Relaxed structures: CdGePAs

In CdGePAs, every As atom was replaced by Sb or Bi. Each began in the structure of CdGePAs, and the atoms and the lattice relaxed within its symmetry.

CdGePSb (R3m), held on the lattice of CdGePAs, relaxed in PBEsol:
{"group": "R3m", "cell": {"a": 4.07, "c": 20.18}, "sites": [["Cd", "3a", 0, 0, 0.886], ["Ge", "3a", 0, 0, 0.3665], ["P", "3a", 0, 0, 0.0055], ["Sb", "3a", 0, 0, 0.492]]}
